Crystal record: CsKIn2F6 (R3)

CsKIn2F6 was derived from KInCl3 (R-3) by replacing Cl by F, then replacing 50% of the K by Cs in an ordered pattern.

The geometry is from r2SCAN (VASP, 520 eV cutoff) under symmetry constraints. Values from the hybrid HSE06 (VASP) and PBEsol (GPAW) follow a separate relaxation.

Computing times, on virtual CPUs of a shared Intel Xeon server
Method | k-points | One run
r2SCAN (VASP) | 5×5×5 | not given
PBEsol (GPAW) | 5×5×5 | 3 min on 2 CPUs
r2SCAN+D3(BJ) (GPAW) | 5×5×5 | 5.8 min on 6 CPUs
DD-r2SCANH (VASP) | 3×3×3 | not given
HSE06 (VASP) | 3×3×3 | not given
One run is the wall time to compute the 10-atom cell from scratch, at fixed geometry with those k-points, plus any analysis of its bands, orbitals and charges, which differs between methods. One run of DD-r2SCANH (VASP) leaves out the run for its permittivity. Semilocal runs correct the energies, forces and stresses of HSE06 (VASP) for a coarse k-mesh, and a single run's time leaves them out.

The HSE06 k-mesh is coarse, which can put its gap about 0.05 eV off.

The crystal is trigonal (R3). Its primitive cell in extended XYZ format, in Å:
10
Lattice="3.3115 1.9119 5.1794 -3.3115 1.9119 5.1794 0 -3.8238 5.1794" pbc="T T T"
F -0.642 -2.225 6.36
F 0.362 2.199 9.072
F 2.248 0.557 6.36
F -2.085 -0.786 9.072
F -1.606 1.668 6.36
F 1.723 -1.413 9.072
Cs 0 0 3.896
K 0 0 11.944
In 0 0 15.538
In 0 0 7.785

K has 6 F at 2.72 to 2.85 Å; In has 6 F at 2.09 to 2.72 Å.

Property | r2SCAN | HSE06 | PBEsol
Band gap (eV) | 3.41 | 4.35 | 2.89
Formation energy (eV/atom) | −2.717 | −2.578 | −2.465
Volume per atom (Å³) | 19.68 | 20.38 | 19.40
Bulk modulus (GPa) | 35 | n/a | 35
Harmonic-mean electron mass (m_e) | n/a | n/a | 0.672
Harmonic-mean hole mass (m_e) | 1.85 | n/a | 1.62

In r2SCAN the gap is indirect; the valence edge is mainly In s and F p. The hybrid DD-r2SCANH in the program VASP disagrees on the band gap, giving 5.68 eV.

At 0 K, PBEsol finds no imaginary vibration at the zone centre. Its r2SCAN energy of mixing from KInF3 and CsInF3 in the R-3 structure is +10 meV/atom.